Relaxed structures: MgS

Biaxial strain was applied to MgS in the (111) plane. Positive strain is tensile. The atoms and the rest of the lattice relaxed, so that the only stress is the imposed one.

MgS (Fm-3m), +0.75% biaxial strain in the (111) plane, relaxed in PBEsol (VASP):
{"group": "R-3m", "cell": {"a": 3.689, "c": 8.931}, "sites": [["Mg", "3a", 0, 0, 0], ["S", "3b", 0, 0, 0.5]]}

MgS (Fm-3m), +1.5% biaxial strain in the (111) plane, relaxed in PBEsol (VASP):
{"group": "R-3m", "cell": {"a": 3.717, "c": 8.894}, "sites": [["Mg", "3a", 0, 0, 0], ["S", "3b", 0, 0, 0.5]]}

MgS (Fm-3m), +2.25% biaxial strain in the (111) plane, relaxed in PBEsol (VASP):
{"group": "R-3m", "cell": {"a": 3.744, "c": 8.856}, "sites": [["Mg", "3a", 0, 0, 0], ["S", "3b", 0, 0, 0.5]]}

MgS (Fm-3m), +2.25% biaxial strain in the (111) plane, other dimensions held, relaxed in PBEsol (VASP):
{"group": "R-3m", "cell": {"a": 3.744, "c": 8.969}, "sites": [["Mg", "3a", 0, 0, 0], ["S", "3b", 0, 0, 0.5]]}
